Relaxed structures: In2Ga3AlN6

The amount of Cd in In2Ga3AlN6 was varied, by putting it in place of one Ga atom (site 2 of 3) in cells of 48 and 24 atoms. In each cell the atoms and the lattice relaxed.

Cd substituting for Ga (site 2 of 3) in In2Ga3AlN6 (P3m1), 8.33% Cd, relaxed in PBEsol (VASP):
{"group": "P3m1", "cell": {"a": 6.581, "c": 16.259}, "sites": [["Al", "1b", "1/3", "2/3", 0.6651], ["Al", "3d", 0.3321, 0.166, 0.6655], ["Cd", "1a", 0, 0, 0.1643], ["Ga", "1b", "1/3", "2/3", 0.0074], ["Ga", "1b", "1/3", "2/3", 0.325], ["Ga", "3d", 0.3344, 0.1672, 0.0048], ["Ga", "3d", 0.3379, 0.1689, 0.3257], ["Ga", "3d", 0.501, 0.0021, 0.1658], ["In", "1a", 0, 0, 0.4951], ["In", "1a", 0, 0, 0.8356], ["In", "3d", 0.0004, 0.5002, 0.4973], ["In", "3d", 0.0016, 0.5008, 0.8322], ["N", "1a", 0, 0, 0.0306], ["N", "1a", 0, 0, 0.3615], ["N", "1a", 0, 0, 0.7005], ["N", "1b", "1/3", "2/3", 0.2039], ["N", "1b", "1/3", "2/3", 0.5508], ["N", "1b", "1/3", "2/3", 0.8881], ["N", "3d", 0.0004, 0.5002, 0.6987], ["N", "3d", 0.0021, 0.501, 0.3647], ["N", "3d", 0.3318, 0.1659, 0.5506], ["N", "3d", 0.3377, 0.1688, 0.8858], ["N", "3d", 0.3618, 0.1809, 0.2083], ["N", "3d", 0.5002, 0.0005, 0.0446]]}

Cd substituting for Ga (site 2 of 3) in In2Ga3AlN6 (P3m1), 16.7% Cd, spin-polarized, relaxed in PBEsol (VASP):
24
Lattice="1.6455 -2.8501 0 -3.291 0 0 0 0 -32.9506" pbc="T T T"
Ga -1.646 -0.95 -32.805
N -1.646 -0.95 -30.853
In 0 -1.9 -29.995
N 0 -1.9 -27.81
Al -1.646 -0.95 -27.271
N -1.646 -0.95 -25.399
In 0 -1.9 -24.536
N 0 -1.9 -22.363
Ga -1.646 -0.95 -21.76
N -1.646 -0.95 -19.81
Ga 0 -1.9 -19.205
N 0 -1.9 -17.256
Ga -1.646 -0.95 -16.652
N -1.646 -0.95 -14.729
In 0 -1.9 -13.857
N 0 -1.9 -11.685
Al -1.646 -0.95 -11.132
N -1.646 -0.95 -9.269
In 0 -1.9 -8.386
N 0 -1.9 -6.231
Ga -1.646 -0.95 -5.596
N -1.646 -0.95 -3.696
Cd 0 -1.9 -2.609
N 0 -1.9 -0.411
